Relaxed structures: WB2

Biaxial strain was applied to WB2 in the (10-10) plane. Positive strain is tensile. The atoms and the rest of the lattice relaxed, so that the only stress is the imposed one.

WB2 (P63/mmc), -0.8% biaxial strain in the (10-10) plane, relaxed in r2SCAN (VASP):
{"group": "Cmcm", "cell": {"a": 2.988, "b": 5.24, "c": 13.866}, "sites": [["B", "4c", 0, 0.0009, 0.75], ["B", "4c", 0, 0.3322, 0.25], ["B", "8f", 0, 0.3339, 0.0234], ["W", "8f", 0, 0.3339, 0.6357]]}

WB2 (P63/mmc), -0.8% biaxial strain in the (10-10) plane, relaxed in PBE (GPAW):
{"group": "Cmcm", "cell": {"a": 2.992, "b": 5.248, "c": 13.943}, "sites": [["B", "4c", 0, 0.0009, 0.75], ["B", "4c", 0, 0.3322, 0.25], ["B", "8f", 0, 0.3339, 0.0231], ["W", "8f", 0, 0.3339, 0.6354]]}

WB2 (P63/mmc), -0.8% biaxial strain in the (10-10) plane, relaxed in LDA (SIESTA):
{"group": "Cmcm", "cell": {"a": 2.963, "b": 5.198, "c": 13.722}, "sites": [["B", "4c", 0, 0.0008, 0.75], ["B", "4c", 0, 0.3321, 0.25], ["B", "8f", 0, 0.334, 0.0238], ["W", "8f", 0, 0.3339, 0.6359]]}

WB2 (P63/mmc), -1.6% biaxial strain in the (10-10) plane, relaxed in r2SCAN (VASP):
{"group": "Cmcm", "cell": {"a": 2.964, "b": 5.263, "c": 13.754}, "sites": [["B", "4c", 0, 0.0018, 0.75], ["B", "4c", 0, 0.3311, 0.25], ["B", "8f", 0, 0.3344, 0.0236], ["W", "8f", 0, 0.3345, 0.6359]]}

WB2 (P63/mmc), -1.6% biaxial strain in the (10-10) plane, relaxed in PBE (GPAW):
{"group": "Cmcm", "cell": {"a": 2.968, "b": 5.271, "c": 13.83}, "sites": [["B", "4c", 0, 0.0019, 0.75], ["B", "4c", 0, 0.331, 0.25], ["B", "8f", 0, 0.3345, 0.0233], ["W", "8f", 0, 0.3346, 0.6357]]}

WB2 (P63/mmc), -1.6% biaxial strain in the (10-10) plane, relaxed in LDA (SIESTA):
{"group": "Cmcm", "cell": {"a": 2.939, "b": 5.223, "c": 13.611}, "sites": [["B", "4c", 0, 0.0018, 0.75], ["B", "4c", 0, 0.3308, 0.25], ["B", "8f", 0, 0.3347, 0.024], ["W", "8f", 0, 0.3347, 0.6361]]}

WB2 (P63/mmc), -2.4% biaxial strain in the (10-10) plane, relaxed in r2SCAN (VASP):
{"group": "Cmcm", "cell": {"a": 2.94, "b": 5.289, "c": 13.643}, "sites": [["B", "4c", 0, 0.003, 0.75], ["B", "4c", 0, 0.3299, 0.25], ["B", "8f", 0, 0.335, 0.0238], ["W", "8f", 0, 0.3351, 0.6361]]}

WB2 (P63/mmc), -2.4% biaxial strain in the (10-10) plane, relaxed in PBE (GPAW):
{"group": "Cmcm", "cell": {"a": 2.944, "b": 5.297, "c": 13.718}, "sites": [["B", "4c", 0, 0.0031, 0.75], ["B", "4c", 0, 0.3297, 0.25], ["B", "8f", 0, 0.3351, 0.0235], ["W", "8f", 0, 0.3353, 0.6359]]}

WB2 (P63/mmc), -2.4% biaxial strain in the (10-10) plane, relaxed in LDA (SIESTA):
{"group": "Cmcm", "cell": {"a": 2.916, "b": 5.249, "c": 13.501}, "sites": [["B", "4c", 0, 0.0029, 0.75], ["B", "4c", 0, 0.3295, 0.25], ["B", "8f", 0, 0.3354, 0.0243], ["W", "8f", 0, 0.3353, 0.6363]]}

WB2 (P63/mmc), -2.4% biaxial strain in the (10-10) plane, other dimensions held, relaxed in r2SCAN (VASP):
{"group": "Cmcm", "cell": {"a": 2.94, "b": 5.218, "c": 13.643}, "sites": [["B", "4c", 0, 0.0018, 0.75], ["B", "4c", 0, 0.331, 0.25], ["B", "8f", 0, 0.3345, 0.0237], ["W", "8f", 0, 0.3345, 0.6359]]}

WB2 (P63/mmc), -2.4% biaxial strain in the (10-10) plane, other dimensions held, relaxed in PBE (GPAW):
{"group": "Cmcm", "cell": {"a": 2.944, "b": 5.225, "c": 13.718}, "sites": [["B", "4c", 0, 0.0019, 0.75], ["B", "4c", 0, 0.331, 0.25], ["B", "8f", 0, 0.3346, 0.0234], ["W", "8f", 0, 0.3346, 0.6357]]}

WB2 (P63/mmc), -2.4% biaxial strain in the (10-10) plane, other dimensions held, relaxed in LDA (SIESTA):
{"group": "Cmcm", "cell": {"a": 2.916, "b": 5.174, "c": 13.501}, "sites": [["B", "4c", 0, 0.0018, 0.75], ["B", "4c", 0, 0.3308, 0.25], ["B", "8f", 0, 0.3347, 0.0241], ["W", "8f", 0, 0.3347, 0.6361]]}
